Relaxed structures: YSc7N8

In YSc7N8, one N atom in 16 (site 2 of 4) was replaced by C or O. All runs used one cell of 32 atoms, in which the atoms and the lattice relaxed.

C substituting for N (site 2 of 4) in YSc7N8 (P2/m), 1 in 16, relaxed in PBEsol (VASP):
32
Lattice="0 6.4098 0 5.5565 -3.2049 0.0022 -3.7085 0 -10.4814" pbc="T T T"
Y 1.848 0.001 -10.473
Sc -0.925 1.602 -10.476
Y 1.848 3.204 -10.473
N 0.873 -1.602 -9.088
N -1.813 0 -9.127
N 0.874 1.602 -9.09
N -1.813 3.205 -9.127
Sc 2.787 -1.602 -7.804
Sc -0.013 0.004 -7.827
Sc 2.78 1.602 -7.813
Sc -0.013 3.201 -7.827
N 1.852 0.008 -6.55
N -0.93 1.602 -6.542
N 1.852 3.197 -6.55
N -0.938 4.807 -6.534
Sc -1.848 3.216 -5.253
Sc 0.913 4.807 -5.251
Sc -1.848 6.399 -5.253
Sc 0.925 1.602 -5.237
C 2.783 -1.602 -3.955
N 2.784 1.602 -3.953
N -0.008 0 -3.948
N -0.008 3.205 -3.948
Sc -0.923 1.602 -2.659
Sc -0.938 4.807 -2.673
Sc 1.858 0.01 -2.644
Sc 1.858 3.195 -2.644
N 0.973 1.602 -1.384
N 0.968 4.807 -1.376
N 3.662 0.008 -1.333
N 3.662 3.197 -1.333
Sc 2.778 -1.602 -0.001

O substituting for N (site 2 of 4) in YSc7N8 (P2/m), 1 in 16, relaxed in PBEsol (VASP):
32
Lattice="0 6.3863 0 5.5365 -3.1932 0.0008 -3.6925 0 -10.4445" pbc="T T T"
Y 1.842 0.002 -10.436
Sc -0.922 1.597 -10.428
Y 1.842 3.191 -10.436
N 0.873 -1.597 -9.053
N -1.802 0.001 -9.094
N 0.874 1.597 -9.051
N -1.802 3.193 -9.094
Sc 2.777 -1.597 -7.784
Sc -0.012 0.002 -7.805
Sc 2.774 1.597 -7.796
Sc -0.012 3.191 -7.805
N 1.856 -0.008 -6.491
N -0.942 1.597 -6.483
N 1.856 3.201 -6.491
N -0.931 4.79 -6.48
Sc 0.922 1.597 -5.224
Sc -1.834 3.215 -5.247
Sc 0.894 4.79 -5.249
Sc -1.834 6.364 -5.247
O 2.776 -1.597 -3.94
N -0.008 0 -3.936
N 2.776 1.597 -3.942
N -0.008 3.193 -3.936
Sc -0.933 4.79 -2.658
Sc 1.846 0.021 -2.626
Sc -0.904 1.597 -2.634
Sc 1.846 3.172 -2.626
N 3.646 -0.008 -1.367
N 0.962 1.597 -1.411
N 3.646 3.201 -1.367
N 0.979 4.79 -1.407
Sc 2.769 -1.597 0
